NaFeO2 (P41212)

The starting structure is Materials Project mp-21880.

Method
VASP relaxed the atoms and the lattice in PBE+U, with PBE PAW potentials (O, Na_pv, Fe_pv), a 520 eV cutoff, Gaussian smearing of 0.05 eV, U = 5.3 eV on Fe d and 4×4×3 k-points along the computed cell's own vectors. r2SCAN was run once at that geometry, with no U, from the same starting spins. The spins are collinear and spin–orbit coupling is left out, so no moment has an orbital part. An atom's moment is the part within a sphere round it, so the atoms' moments needn't add up to the cell's. In a test, such moments on V to Ni lay typically 0.2 to 0.4 μB from measured ordered moments. In a test, a search of spin orders like the one below ended with antiparallel spins for three in four known antiferromagnets, and with parallel ones for seven in eight ferromagnets.

Computing times, on virtual CPUs of a shared server
Method | k-points | Work | Runs | Total CPU time
PBE+U (VASP) | 4×4×3 | 1 cell of 16 atoms, relaxed | 7 | 35 min
r2SCAN (VASP) | 4×4×3 | 1 cell of 16 atoms, fixed geometry | 1 | 14 min
A total includes any relaxation, mostly from another method's geometry, and further runs for band edges, spin states, other properties or references, whose cells and meshes can differ.

The PBE+U formation energy is against the pure elements, each relaxed by the same method but with no U on Fe. It includes the fitted corrections of Wang et al. (2021) that the Materials Project uses: −0.687 eV for each O and −2.256 eV for each Fe. In a test on known compounds, such values lay typically 0.05 eV per atom from measured enthalpies, and over 0.18 in one case of ten. It doesn't show whether the crystal is stable against other compounds.

Structure
The crystal is tetragonal (P41212). Its 16-atom cell in extended XYZ format, in Å:
16
Lattice="5.6741 0 0 0 5.6741 0 0 0 7.2073" pbc="T T T"
O 2.228 1.579 0.635
O 0.609 4.095 4.238
O 0.161 3.646 1.167
O 2.998 4.865 6.04
O 5.514 0.809 2.437
O 2.677 2.028 4.771
O 5.065 1.258 6.573
O 3.446 4.416 2.969
Na 0.312 1.73 4.505
Na 3.149 1.107 2.703
Na 5.363 4.567 6.306
Na 2.525 3.944 0.901
Fe 3.195 1.061 6.306
Fe 2.479 3.898 4.505
Fe 0.358 1.776 0.901
Fe 5.316 4.613 2.703

Spin moments in μB, in the same order of atoms:
PBE+U: 0.00 0.00 0.00 0.00 0.00 0.00 0.00 0.00 0.00 0.00 0.00 0.00 4.14 −4.14 −4.14 4.14
r2SCAN: 0.00 0.00 0.00 0.00 0.00 0.00 0.00 0.00 0.00 0.00 0.00 0.00 3.87 −3.87 −3.87 3.87

Results
Net spin moment of the 16-atom cell: PBE+U gives 0.00 μB, r2SCAN gives 0.00 μB
Formation energy: PBE+U gives −1.816 eV/atom
Volume: PBE+U gives 14.50 Å³ per atom

In PBE+U the state given has antiparallel spins that cancel, and a gap at the computed k-points. Its spins started with sizes of 5 μB on Fe. The crystal was first relaxed from a start with parallel spins, and two other patterns of signs were then tried at that geometry. The lower lay 234 meV per atom of Fe below the first state, so it was relaxed in its turn and is the one given. The first had parallel spins, with a net moment of 20.00 μB for this cell. An order that wasn't tried may lie lower. The relaxation kept the symmetry of the atoms and their starting spins. Any distortions of under 0.02 Å were then averaged out. The crystal started in the space group P212121 and ended in P41212. That change may belong to this one state at 0 K, and need not be seen in a sample.